Relaxed structures: AlIn3P4

In AlIn3P4, every In atom was replaced by B or Ga. Each began in the structure of AlIn3P4, and the atoms and the lattice relaxed within its symmetry.

AlIn3P4 (P-43m), relaxed in LDA (VASP):
{"group": "P-43m", "cell": {"a": 5.729}, "sites": [["Al", "1b", 0.5, 0.5, 0.5], ["In", "3d", 0, 0, 0.5], ["P", "4e", 0.2607, 0.2607, 0.2607]]}

AlB3P4 (P-43m), relaxed in LDA (VASP):
{"group": "P-43m", "cell": {"a": 4.76}, "sites": [["Al", "1b", 0.5, 0.5, 0.5], ["B", "3d", 0, 0, 0.5], ["P", "4e", 0.2311, 0.2311, 0.2311]]}

AlGa3P4 (P-43m), relaxed in LDA (VASP):
{"group": "P-43m", "cell": {"a": 5.41}, "sites": [["Al", "1b", 0.5, 0.5, 0.5], ["Ga", "3d", 0, 0, 0.5], ["P", "4e", 0.2494, 0.2494, 0.2494]]}

AlGa3P4 (P-43m), relaxed in PBE (CP2K):
{"group": "P-43m", "cell": {"a": 5.514}, "sites": [["Al", "1b", 0.5, 0.5, 0.5], ["Ga", "3d", 0, 0, 0.5], ["P", "4e", 0.2508, 0.2508, 0.2508]]}

AlGa3P4 (P-43m), held on the lattice of AlIn3P4, relaxed in LDA (VASP):
{"group": "P-43m", "cell": {"a": 5.729}, "sites": [["Al", "1b", 0.5, 0.5, 0.5], ["Ga", "3d", 0, 0, 0.5], ["P", "4e", 0.2499, 0.2499, 0.2499]]}

AlGa3P4 (P-43m), held on the lattice of AlIn3P4, relaxed in PBEsol (our DFT code):
{"group": "P-43m", "cell": {"a": 5.771}, "sites": [["Al", "1b", 0.5, 0.5, 0.5], ["Ga", "3d", 0, 0, 0.5], ["P", "4e", 0.2503, 0.2503, 0.2503]]}

AlGa3P4 (P-43m), held on the lattice of AlIn3P4, relaxed in r2SCAN (our DFT code):
{"group": "P-43m", "cell": {"a": 5.794}, "sites": [["Al", "1b", 0.5, 0.5, 0.5], ["Ga", "3d", 0, 0, 0.5], ["P", "4e", 0.2506, 0.2506, 0.2506]]}
